Relaxed structures: Pb2HfTiO6

Hydrostatic pressure was applied to Pb2HfTiO6. The atoms and the lattice relaxed at each pressure.

Pb2HfTiO6 (P4/mmm), at 1.5 GPa, relaxed in PBEsol (VASP):
{"group": "P4/mmm", "cell": {"a": 4.024, "c": 7.964}, "sites": [["Hf", "1d", 0.5, 0.5, 0.5], ["O", "2e", 0, 0.5, 0.5], ["O", "2f", 0, 0.5, 0], ["O", "2h", 0.5, 0.5, 0.2395], ["Pb", "2g", 0, 0, 0.2383], ["Ti", "1c", 0.5, 0.5, 0]]}

Pb2HfTiO6 (P4/mmm), at 3 GPa, relaxed in PBEsol (VASP):
{"group": "P4/mmm", "cell": {"a": 4.014, "c": 7.944}, "sites": [["Hf", "1d", 0.5, 0.5, 0.5], ["O", "2e", 0, 0.5, 0.5], ["O", "2f", 0, 0.5, 0], ["O", "2h", 0.5, 0.5, 0.2396], ["Pb", "2g", 0, 0, 0.2385], ["Ti", "1c", 0.5, 0.5, 0]]}

Pb2HfTiO6 (P4/mmm), at 4.5 GPa, relaxed in PBEsol (VASP):
{"group": "P4/mmm", "cell": {"a": 4.004, "c": 7.925}, "sites": [["Hf", "1d", 0.5, 0.5, 0.5], ["O", "2e", 0, 0.5, 0.5], ["O", "2f", 0, 0.5, 0], ["O", "2h", 0.5, 0.5, 0.2397], ["Pb", "2g", 0, 0, 0.2387], ["Ti", "1c", 0.5, 0.5, 0]]}

Pb2HfTiO6 (P4/mmm), at 6 GPa, relaxed in PBEsol (VASP):
{"group": "P4/mmm", "cell": {"a": 3.994, "c": 7.906}, "sites": [["Hf", "1d", 0.5, 0.5, 0.5], ["O", "2e", 0, 0.5, 0.5], ["O", "2f", 0, 0.5, 0], ["O", "2h", 0.5, 0.5, 0.2397], ["Pb", "2g", 0, 0, 0.2389], ["Ti", "1c", 0.5, 0.5, 0]]}
